Crystal record: La4Pd4CuAg (Pmma)

This crystal was built from La2Ni2Ag (Cmmm) by replacing Ni by Pd, then making a 2 + 2 superlattice of Ag and Cu (100) planes (on the ordered crystal's own axes).

The geometry is from r2SCAN (VASP, 500 eV cutoff) under symmetry constraints. Values from PBEsol (VASP) and the machine-learned potential PET-OMat-S follow a separate relaxation.

Computing times, on virtual CPUs of a shared Intel Xeon server
Method | k-points | One run
r2SCAN (VASP) | 9×4×3 | 10 min on 16 CPUs
PBEsol (VASP) | 9×4×3 | 6.6 min on 16 CPUs
PET-OMat-S | n/a | under 1 s on 1 CPU
One run is the wall time to compute the 20-atom cell from scratch, at fixed geometry with those k-points, plus any analysis of its bands, orbitals and charges, which differs between methods.

The density of states is a broadened average over interpolated bands, and can be 20% or more from the value at the Fermi level itself. The k-mesh alone can make changes of about 3% in the density of states, so its trend here is hardly resolved.

The crystal is orthorhombic (Pmma). Its primitive cell in fractional coordinates:
a, b, c = 3.922, 8.315, 14.678 Å; α, β, γ = 90°, 90°, 90°
Pd 0.5 0.0042 0.3187
Pd 0.5 0.2458 0.8187
Pd 0.5 0.4954 0.3092
Pd 0.5 0.7546 0.8092
Pd 0.5 0.0042 0.6813
Pd 0.5 0.2458 0.1813
Pd 0.5 0.4954 0.6908
Pd 0.5 0.7546 0.1908
Cu 0.5 0.9976 0.5
Cu 0.5 0.2524 0
Ag 0.5 0.5018 0.5
Ag 0.5 0.7482 0
La 0 0.0015 0.1284
La 0 0.2485 0.6284
La 0 0.4981 0.1285
La 0 0.7519 0.6285
La 0 0.0015 0.8716
La 0 0.2485 0.3716
La 0 0.4981 0.8715
La 0 0.7519 0.3715

Property | Method and value
Formation energy (eV/atom) | r2SCAN gives −0.655, PBEsol gives −0.581, PET-OMat-S gives −0.636
Volume per atom (Å³) | r2SCAN gives 23.93, PBEsol gives 22.97, PET-OMat-S gives 24.31
Bulk modulus (GPa) | PET-OMat-S gives 59
Density of states within 0.4 eV of E_F (states/eV per atom) | r2SCAN gives 0.69, PBEsol gives 0.72

It has no band gap in r2SCAN.

At 0 K, PET-OMat-S finds no imaginary vibration in a supercell of 40 atoms.